Crystal record: In5PAs4 (I4/mmm)

The starting structure is that of InAs (Fm-3m), with 1/5 of the As replaced by P in one ordered arrangement.

Method
We optimised the atoms and lattice with plane-wave r2SCAN in VASP, keeping the symmetry. We then ran the hybrid HSE06 (VASP) on the result. For comparison we relaxed it with PBEsol (VASP).

Computing times, on virtual CPUs of a shared Intel Xeon server
Method | k-points | One run
r2SCAN (VASP) | 7×7×7 | 3.6 min on 4 CPUs
PBEsol (VASP) | 7×7×7 | 2.4 min on 2 CPUs
LAK (VASP) | 7×7×7 | 14 min on 2 CPUs
r2SCAN-L (VASP) | 7×7×7 | 2.1 min on 4 CPUs
HSE06 (VASP) | 8×8×8 | 91 min on 16 CPUs
One run is the wall time to compute the 10-atom cell from scratch, at fixed geometry with those k-points, plus any analysis of its bands, orbitals and charges, which differs between methods. HSE06 (VASP) takes its exact exchange from every second k-point along each axis.

The formation energy's elemental references include orthorhombic P. HSE06 tends to make a metal's bands too wide and its moments too large, so a GGA is often nearer to measurement. The density of states is a broadened average over interpolated bands, and can be 20% or more from the value at the Fermi level itself.

Structure
The crystal is tetragonal (I4/mmm). Its primitive cell in JSON:
{"lattice_angstrom": [[0.0, -3.9878, 0.0], [-3.9878, 0.0, 0.0], [1.9939, -1.9939, -14.1598]], "species": ["P", "As", "As", "As", "As", "In", "In", "In", "In", "In"], "fractional": [[0.0, 0.0, 0.0], [0.4005, 0.5995, 0.199], [0.801, 0.199, 0.3979], [0.199, 0.801, 0.6021], [0.5995, 0.4005, 0.801], [0.903, 0.097, 0.194], [0.2997, 0.7003, 0.4006], [0.7003, 0.2997, 0.5994], [0.097, 0.903, 0.806], [0.5, 0.5, 0.0]]}

Properties
Formation energy (eV/atom): r2SCAN gives −0.139, PBEsol gives −0.050
Volume per atom (Å³): r2SCAN gives 22.52, PBEsol gives 22.13
Density of states at E_F (states/eV per atom): r2SCAN gives 0.50, HSE06 gives 0.43, PBEsol gives 0.52

It has no band gap in r2SCAN. It has none in HSE06 either. The tight-binding model GFN1-xTB disagrees on the volume per atom, giving 19.49 Å³.

Experiment
A sample of this composition has been made, with a cell that fits F-43m (quoted by Kekelidze et al., 2022).

Stability
At 0 K, the machine-learned potential PET-OMat-S finds it unstable, with imaginary vibration at the zone centre (down to 27i cm⁻¹).